Relaxed structures: SrZnO2

Films of SrZnO2 with (100) faces were cut to different thicknesses. Each has the bulk's composition, and bare surfaces. The in-plane lattice was held at the bulk's, and all atoms relaxed.

The (100) surface of SrZnO2 (Pnma), 5.8 Å film, relaxed in HSE06:
16
Lattice="3.334 0 0 0 11.3301 0 0 0 18.1574" pbc="T T F"
O 0.834 2.688 5.903
Zn 0.834 1.117 6.775
Sr 2.501 3.912 6.898
O 2.501 0.236 7.553
O 0.834 5.797 7.814
Sr 0.834 9.808 8.393
Zn 2.501 6.632 8.47
O 0.834 2.94 8.981
O 2.501 8.391 9.176
Zn 0.834 4.698 9.687
Sr 2.501 1.522 9.764
O 2.501 5.533 10.343
O 0.834 11.094 10.604
Sr 0.834 7.419 11.26
Zn 2.501 10.213 11.383
O 2.501 8.643 12.255

The (100) surface of SrZnO2 (Pnma), 5.8 Å film, relaxed in PBEsol:
16
Lattice="3.3174 0 0 0 11.2522 0 0 0 18.1574" pbc="T T F"
O 0.829 2.678 5.91
Zn 0.829 1.16 6.864
Sr 2.488 3.894 6.922
O 2.488 0.246 7.611
O 0.829 5.783 7.812
Sr 0.829 9.741 8.371
Zn 2.488 6.601 8.487
O 0.829 2.909 8.926
O 2.488 8.343 9.231
Zn 0.829 4.651 9.67
Sr 2.488 1.512 9.787
O 2.488 5.469 10.345
O 0.829 11.006 10.546
Sr 0.829 7.358 11.235
Zn 2.488 10.092 11.294
O 2.488 8.574 12.248

The (100) surface of SrZnO2 (Pnma), 5.8 Å film, relaxed in r2SCAN:
16
Lattice="3.3367 0 0 0 11.3307 0 0 0 18.1574" pbc="T T F"
O 0.834 2.685 5.904
Zn 0.834 1.152 6.834
Sr 2.503 3.92 6.908
O 2.503 0.252 7.59
O 0.834 5.819 7.822
Sr 0.834 9.804 8.367
Zn 2.503 6.64 8.482
O 0.834 2.943 8.944
O 2.503 8.388 9.213
Zn 0.834 4.691 9.676
Sr 2.503 1.527 9.791
O 2.503 5.512 10.335
O 0.834 11.078 10.567
Sr 0.834 7.411 11.249
Zn 2.503 10.179 11.323
O 2.503 8.645 12.253

The (100) surface of SrZnO2 (Pnma), 8.7 Å film, relaxed in HSE06:
24
Lattice="3.334 0 0 0 11.3301 0 0 0 21.0541" pbc="T T F"
O 0.834 2.65 5.784
Sr 2.501 3.918 6.634
Zn 0.834 1.316 7.034
O 0.834 5.914 7.714
O 2.501 0.367 7.769
Zn 2.501 6.761 8.285
Sr 0.834 10.025 8.55
O 0.834 2.978 8.676
O 2.501 8.408 9.201
Zn 0.834 4.715 9.42
Sr 2.501 1.823 9.98
O 2.501 5.458 10.29
O 0.834 11.123 10.764
Sr 0.834 7.488 11.074
Zn 2.501 10.381 11.634
O 0.834 2.743 11.853
O 2.501 8.643 12.378
Sr 2.501 4.36 12.504
Zn 0.834 1.096 12.769
O 2.501 0.249 13.34
O 0.834 6.032 13.285
Zn 2.501 6.981 14.021
Sr 0.834 9.583 14.42
O 2.501 8.315 15.27

The (100) surface of SrZnO2 (Pnma), 8.7 Å film, relaxed in PBEsol:
24
Lattice="3.3174 0 0 0 11.2522 0 0 0 21.0541" pbc="T T F"
O 0.829 2.634 5.807
Sr 2.488 3.892 6.704
Zn 0.829 1.302 7.047
O 0.829 5.874 7.744
O 2.488 0.358 7.782
Zn 2.488 6.713 8.331
Sr 0.829 9.946 8.541
O 0.829 2.968 8.674
O 2.488 8.355 9.25
Zn 0.829 4.679 9.464
Sr 2.488 1.806 9.977
O 2.488 5.43 10.329
O 0.829 11.056 10.726
Sr 0.829 7.432 11.077
Zn 2.488 10.305 11.59
O 0.829 2.729 11.805
O 2.488 8.594 12.38
Sr 2.488 4.32 12.513
Zn 0.829 1.087 12.723
O 2.488 0.248 13.31
O 0.829 5.984 13.273
Zn 2.488 6.928 14.008
Sr 0.829 9.518 14.35
O 2.488 8.26 15.247

The (100) surface of SrZnO2 (Pnma), 8.7 Å film, relaxed in r2SCAN:
24
Lattice="3.3367 0 0 0 11.3307 0 0 0 21.0541" pbc="T T F"
O 0.834 2.647 5.794
Sr 2.503 3.927 6.663
Zn 0.834 1.329 7.054
O 0.834 5.913 7.74
O 2.503 0.379 7.783
Zn 2.503 6.751 8.313
Sr 0.834 10.018 8.529
O 0.834 2.988 8.671
O 2.503 8.402 9.221
Zn 0.834 4.707 9.447
Sr 2.503 1.817 9.985
O 2.503 5.456 10.304
O 0.834 11.122 10.75
Sr 0.834 7.483 11.069
Zn 2.503 10.372 11.607
O 0.834 2.737 11.833
O 2.503 8.653 12.383
Sr 2.503 4.352 12.525
Zn 0.834 1.086 12.741
O 2.503 0.248 13.314
O 0.834 6.044 13.271
Zn 2.503 6.994 14
Sr 0.834 9.592 14.391
O 2.503 8.312 15.26

The (100) surface of SrZnO2 (Pnma), 11.6 Å film, relaxed in HSE06:
32
Lattice="3.334 0 0 0 11.3301 0 0 0 23.9508" pbc="T T F"
O 0.834 2.611 5.73
Sr 2.501 3.872 6.663
Zn 0.834 1.182 6.852
O 2.501 0.236 7.631
O 0.834 5.9 7.839
Zn 2.501 6.682 8.45
Sr 0.834 9.887 8.474
O 0.834 2.989 8.564
O 2.501 8.378 9.342
Zn 0.834 4.612 9.556
Sr 2.501 1.788 9.797
O 2.501 5.4 10.409
O 0.834 11.053 10.685
Sr 0.834 7.315 11.21
Zn 2.501 10.252 11.422
O 0.834 2.677 11.537
O 2.501 8.653 12.414
Zn 0.834 1.078 12.529
Sr 2.501 4.015 12.741
O 2.501 0.277 13.266
O 0.834 5.93 13.542
Sr 0.834 9.542 14.153
Zn 2.501 6.718 14.395
O 0.834 2.953 14.609
O 2.501 8.341 15.387
Sr 2.501 1.444 15.477
Zn 0.834 4.648 15.5
O 2.501 5.43 16.112
O 0.834 11.094 16.32
Zn 2.501 10.148 17.099
Sr 0.834 7.458 17.288
O 2.501 8.719 18.22

The (100) surface of SrZnO2 (Pnma), 11.6 Å film, relaxed in PBEsol:
32
Lattice="3.3174 0 0 0 11.2522 0 0 0 23.9508" pbc="T T F"
O 0.829 2.588 5.78
Sr 2.488 3.85 6.733
Zn 0.829 1.186 6.927
O 2.488 0.22 7.686
O 0.829 5.848 7.879
Zn 2.488 6.619 8.512
Sr 0.829 9.799 8.484
O 0.829 2.952 8.584
O 2.488 8.314 9.408
Zn 0.829 4.544 9.616
Sr 2.488 1.741 9.827
O 2.488 5.351 10.452
O 0.829 10.973 10.674
Sr 0.829 7.259 11.215
Zn 2.488 10.157 11.395
O 0.829 2.665 11.519
O 2.488 8.587 12.432
Zn 0.829 1.096 12.556
Sr 2.488 3.993 12.736
O 2.488 0.279 13.277
O 0.829 5.901 13.498
Sr 0.829 9.511 14.123
Zn 2.488 6.708 14.335
O 0.829 2.938 14.543
Zn 0.829 4.633 15.439
O 2.488 8.3 15.367
Sr 2.488 1.453 15.467
O 2.488 5.404 16.071
O 0.829 11.032 16.265
Zn 2.488 10.066 17.023
Sr 0.829 7.402 17.218
O 2.488 8.664 18.171

The (100) surface of SrZnO2 (Pnma), 11.6 Å film, relaxed in r2SCAN:
32
Lattice="3.3367 0 0 0 11.3307 0 0 0 23.9508" pbc="T T F"
O 0.834 2.603 5.751
Sr 2.503 3.882 6.691
Zn 0.834 1.201 6.901
O 2.503 0.238 7.664
O 0.834 5.889 7.871
Zn 2.503 6.661 8.487
Sr 0.834 9.87 8.464
O 0.834 2.98 8.568
O 2.503 8.361 9.373
Zn 0.834 4.58 9.59
Sr 2.503 1.76 9.815
O 2.503 5.383 10.425
O 0.834 11.046 10.686
Sr 0.834 7.31 11.208
Zn 2.503 10.24 11.407
O 0.834 2.676 11.529
O 2.503 8.655 12.422
Zn 0.834 1.091 12.544
Sr 2.503 4.021 12.742
O 2.503 0.285 13.265
O 0.834 5.948 13.526
Sr 0.834 9.571 14.136
Zn 2.503 6.75 14.36
O 0.834 2.969 14.578
O 2.503 8.351 15.383
Sr 2.503 1.461 15.487
Zn 0.834 4.669 15.464
O 2.503 5.442 16.08
O 0.834 11.093 16.287
Zn 2.503 10.129 17.049
Sr 0.834 7.449 17.26
O 2.503 8.728 18.2

The (100) surface of SrZnO2 (Pnma), 14.5 Å film, relaxed in HSE06:
40
Lattice="3.334 0 0 0 11.3301 0 0 0 26.8474" pbc="T T F"
O 0.834 2.592 5.712
Sr 2.501 3.845 6.632
Zn 0.834 1.203 6.885
O 2.501 0.255 7.647
O 0.834 5.857 7.761
Zn 2.501 6.661 8.33
Sr 0.834 9.928 8.468
O 0.834 2.958 8.57
O 2.501 8.337 9.239
Zn 0.834 4.614 9.498
Sr 2.501 1.747 9.854
O 2.501 5.455 10.352
O 0.834 10.942 10.686
Sr 0.834 7.476 11.009
O 0.834 2.716 11.506
Zn 2.501 10.433 11.602
O 2.501 8.657 12.46
Sr 2.501 4.149 12.565
Zn 0.834 1.459 12.949
O 2.501 0.367 13.354
O 0.834 6.032 13.493
Zn 2.501 7.124 13.899
Sr 0.834 9.814 14.282
O 0.834 2.992 14.387
Zn 0.834 4.768 15.246
O 2.501 8.381 15.342
Sr 2.501 1.811 15.839
O 2.501 5.277 16.162
O 0.834 11.12 16.495
Sr 0.834 7.412 16.994
Zn 2.501 10.279 17.35
O 0.834 2.672 17.609
O 2.501 8.623 18.278
Sr 2.501 4.263 18.38
Zn 0.834 0.996 18.517
O 2.501 0.192 19.086
O 0.834 5.92 19.201
Zn 2.501 6.868 19.962
Sr 0.834 9.51 20.215
O 2.501 8.257 21.136

The (100) surface of SrZnO2 (Pnma), 14.5 Å film, relaxed in PBEsol:
40
Lattice="3.3174 0 0 0 11.2522 0 0 0 26.8474" pbc="T T F"
O 0.829 2.577 5.774
Sr 2.488 3.832 6.718
Zn 0.829 1.207 6.96
O 2.488 0.248 7.711
O 0.829 5.814 7.822
Zn 2.488 6.609 8.417
Sr 0.829 9.845 8.494
O 0.829 2.938 8.601
O 2.488 8.287 9.321
Zn 0.829 4.562 9.576
Sr 2.488 1.721 9.885
O 2.488 5.421 10.415
O 0.829 10.893 10.693
Sr 0.829 7.408 11.057
O 0.829 2.714 11.499
Zn 2.488 10.349 11.589
O 2.488 8.61 12.486
Sr 2.488 4.121 12.603
Zn 0.829 1.441 12.921
O 2.488 0.37 13.354
O 0.829 5.996 13.494
Zn 2.488 7.067 13.927
Sr 0.829 9.747 14.244
O 0.829 2.984 14.361
Zn 0.829 4.723 15.258
O 2.488 8.34 15.348
Sr 2.488 1.782 15.79
O 2.488 5.266 16.154
O 0.829 11.047 16.432
Sr 0.829 7.348 16.963
Zn 2.488 10.188 17.271
O 0.829 2.661 17.527
O 2.488 8.565 18.246
Zn 0.829 0.983 18.431
Sr 2.488 4.219 18.354
O 2.488 0.188 19.026
O 0.829 5.874 19.137
Zn 2.488 6.833 19.888
Sr 0.829 9.458 20.129
O 2.488 8.203 21.074

The (100) surface of SrZnO2 (Pnma), 14.5 Å film, relaxed in r2SCAN:
40
Lattice="3.3367 0 0 0 11.3307 0 0 0 26.8474" pbc="T T F"
O 0.834 2.59 5.738
Sr 2.503 3.862 6.666
Zn 0.834 1.228 6.938
O 2.503 0.266 7.687
O 0.834 5.853 7.804
Zn 2.503 6.647 8.383
Sr 0.834 9.915 8.462
O 0.834 2.959 8.579
O 2.503 8.332 9.277
Zn 0.834 4.591 9.541
Sr 2.503 1.731 9.873
O 2.503 5.45 10.377
O 0.834 10.949 10.695
Sr 0.834 7.465 11.034
O 0.834 2.725 11.501
Zn 2.503 10.424 11.59
O 2.503 8.672 12.478
Sr 2.503 4.155 12.592
Zn 0.834 1.461 12.932
O 2.503 0.383 13.348
O 0.834 6.048 13.499
Zn 2.503 7.126 13.916
Sr 0.834 9.82 14.256
O 0.834 3.007 14.369
Zn 0.834 4.759 15.257
O 2.503 8.39 15.347
Sr 2.503 1.8 15.813
O 2.503 5.283 16.152
O 0.834 11.116 16.471
Sr 0.834 7.396 16.975
Zn 2.503 10.257 17.306
O 0.834 2.667 17.571
O 2.503 8.624 18.269
Sr 2.503 4.249 18.385
Zn 0.834 0.982 18.464
O 2.503 0.188 19.043
O 0.834 5.931 19.16
Zn 2.503 6.893 19.91
Sr 0.834 9.527 20.181
O 2.503 8.255 21.109
